Magnetic moments of Na2NiAlF7 (Imma)

The starting structure is Materials Project mp-554507.

Method
VASP relaxed the atoms and the lattice in PBE+U, with PBE PAW potentials (F, Na_pv, Al, Ni_pv), a 520 eV cutoff, Gaussian smearing of 0.05 eV, U = 6.2 eV on Ni d and 4×4×4 k-points along the computed cell's own vectors. r2SCAN was run once at that geometry, with no U, from the same starting spins. The spins are collinear and spin–orbit coupling is left out, so no moment has an orbital part. An atom's moment is the part within a sphere round it, so the atoms' moments needn't add up to the cell's. In a test, such moments on V to Ni lay typically 0.2 to 0.4 μB from measured ordered moments. In a test, a search of spin orders like the one below ended with antiparallel spins for three in four known antiferromagnets, and with parallel ones for seven in eight ferromagnets.

Computing times, on virtual CPUs of a shared Intel Xeon server
Method | k-points | Work | Runs | Total CPU time
PBE+U (VASP) | 4×4×4 | 1 cell of 22 atoms, relaxed | 5 | 3.2 h
r2SCAN (VASP) | 4×4×4 | 1 cell of 22 atoms, fixed geometry | 1 | 94 min
A total includes any relaxation, mostly from another method's geometry, and further runs for band edges, spin states, other properties or references, whose cells and meshes can differ.

The PBE+U formation energy is against the pure elements, each relaxed by the same method but with no U on Ni. It includes the fitted corrections of Wang et al. (2021) that the Materials Project uses: −0.462 eV for each F and −2.541 eV for each Ni. In a test on known compounds, such values lay typically 0.05 eV per atom from measured enthalpies, and over 0.18 in one case of ten. It doesn't show whether the crystal is stable against other compounds.

Structure
The crystal is orthorhombic (Imma). Its 22-atom cell in JSON:
{"lattice_angstrom": [[-3.5735, 5.0826, 3.7144], [3.5735, -5.0826, 3.7144], [3.5735, 5.0826, -3.7144]], "species": ["F", "F", "F", "F", "F", "F", "F", "F", "F", "F", "F", "F", "F", "F", "Na", "Na", "Na", "Na", "Al", "Al", "Ni", "Ni"], "fractional": [[0.5459, 0.2475, 0.9259], [0.1783, 0.3799, 0.4259], [0.6201, 0.8701, 0.75], [0.1361, 0.7209, 0.4152], [0.5459, 0.6201, 0.2984], [0.1942, 0.2791, 0.9152], [0.3799, 0.1299, 0.25], [0.8639, 0.2791, 0.5848], [0.8058, 0.7209, 0.0848], [0.4541, 0.3799, 0.7016], [0.1783, 0.7525, 0.7984], [0.4541, 0.7525, 0.0741], [0.8217, 0.6201, 0.5741], [0.8217, 0.2475, 0.2016], [0.0, 0.0, 0.5], [0.0, 0.5, 0.0], [0.0, 0.0, 0.0], [0.5, 0.0, 0.5], [0.5, 0.5, 0.0], [0.0, 0.5, 0.5], [0.5, 0.0, 0.0], [0.5, 0.5, 0.5]]}

Spin moments in μB, in the same order of atoms:
PBE+U: 0.02 −0.02 0.00 0.00 −0.02 0.00 0.00 0.00 0.00 −0.02 0.02 0.02 −0.02 0.02 0.00 0.00 0.00 0.00 0.00 0.00 1.84 −1.84
r2SCAN: 0.03 −0.03 0.00 0.00 −0.03 0.00 0.00 0.00 0.00 −0.03 0.03 0.03 −0.03 0.03 0.00 0.00 0.00 0.00 0.00 0.00 1.77 −1.77

Results
Property | Method and value
Net spin moment of the 22-atom cell | PBE+U gives 0.00 μB, r2SCAN gives 0.00 μB
Formation energy | PBE+U gives −3.185 eV/atom
Volume | PBE+U gives 12.27 Å³ per atom

In PBE+U the state given has antiparallel spins that cancel, and a gap at the computed k-points. Its spins started with sizes of 3 μB on Ni. The crystal was first relaxed from a start with parallel spins, and one other pattern of signs was then tried at that geometry. That lay 3 meV per atom of Ni below the first state, so it was relaxed in its turn and is the one given. The first had parallel spins, with a net moment of 4.00 μB for this cell. So small a difference leaves the true order open. The relaxation kept the symmetry of the atoms and their starting spins. Any distortions of under 0.02 Å were then averaged out.

Experiment
The measured lattice constant a is 7.07 Å (quoted by Cai et al., 2009; one of 2 reports), while PBE+U gives 7.147 Å. The measured lattice constant c is 7.31 Å (quoted by Cai et al., 2009; one of 2 reports), while PBE+U gives 7.429 Å. The measured lattice constant b is 10.04 Å (quoted by Cai et al., 2009; one of 2 reports), while PBE+U gives 10.165 Å.